Relaxed structures: HfZr2TiO8

Biaxial strain was applied to HfZr2TiO8 in the (110) plane. Positive strain is tensile. The atoms and the rest of the lattice relaxed, so that the only stress is the imposed one.

HfZr2TiO8 (I-4), +0.5% biaxial strain in the (110) plane, relaxed in PBE (VASP):
{"group": "C2", "cell": {"a": 7.103, "b": 10.592, "c": 5.047, "beta": 134.57}, "sites": [["Hf", "2b", 0, 0.7528, 0.5], ["O", "4c", 0.2022, 0.6594, 0.4102], ["O", "4c", 0.2107, 0.3415, 0.0004], ["O", "4c", 0.2191, 0.0901, 0.9962], ["O", "4c", 0.2238, 0.9093, 0.4522], ["Ti", "2a", 0, 0.9966, 0], ["Zr", "2a", 0, 0.5008, 0], ["Zr", "2b", 0, 0.2493, 0.5]]}

HfZr2TiO8 (I-4), +1% biaxial strain in the (110) plane, relaxed in PBE (VASP):
{"group": "C2", "cell": {"a": 7.054, "b": 10.645, "c": 5.032, "beta": 134.11}, "sites": [["Hf", "2b", 0, 0.7568, 0.5], ["O", "4c", 0.1975, 0.6603, 0.4066], ["O", "4c", 0.2119, 0.3414, 0.997], ["O", "4c", 0.212, 0.0888, 0.9857], ["O", "4c", 0.2249, 0.9097, 0.4574], ["Ti", "2a", 0, 0.9934, 0], ["Zr", "2a", 0, 0.5016, 0], ["Zr", "2b", 0, 0.2477, 0.5]]}

HfZr2TiO8 (I-4), +1.5% biaxial strain in the (110) plane, relaxed in PBE (VASP):
{"group": "C2", "cell": {"a": 7.004, "b": 10.698, "c": 5.016, "beta": 133.62}, "sites": [["Hf", "2b", 0, 0.7617, 0.5], ["O", "4c", 0.1921, 0.6611, 0.4033], ["O", "4c", 0.2036, 0.0872, 0.972], ["O", "4c", 0.2128, 0.3415, 0.993], ["O", "4c", 0.2262, 0.9101, 0.4626], ["Ti", "2a", 0, 0.9904, 0], ["Zr", "2a", 0, 0.5025, 0], ["Zr", "2b", 0, 0.2456, 0.5]]}

HfZr2TiO8 (I-4), +1.5% biaxial strain in the (110) plane, other dimensions held, relaxed in PBE (VASP):
{"group": "C2", "cell": {"a": 7.155, "b": 10.698, "c": 5.097, "beta": 134.57}, "sites": [["Hf", "2b", 0, 0.7542, 0.5], ["O", "4c", 0.1997, 0.6617, 0.4073], ["O", "4c", 0.2091, 0.3394, 0.9995], ["O", "4c", 0.2172, 0.0876, 0.9922], ["O", "4c", 0.2239, 0.9112, 0.4531], ["Ti", "2a", 0, 0.9961, 0], ["Zr", "2a", 0, 0.501, 0], ["Zr", "2b", 0, 0.2489, 0.5]]}
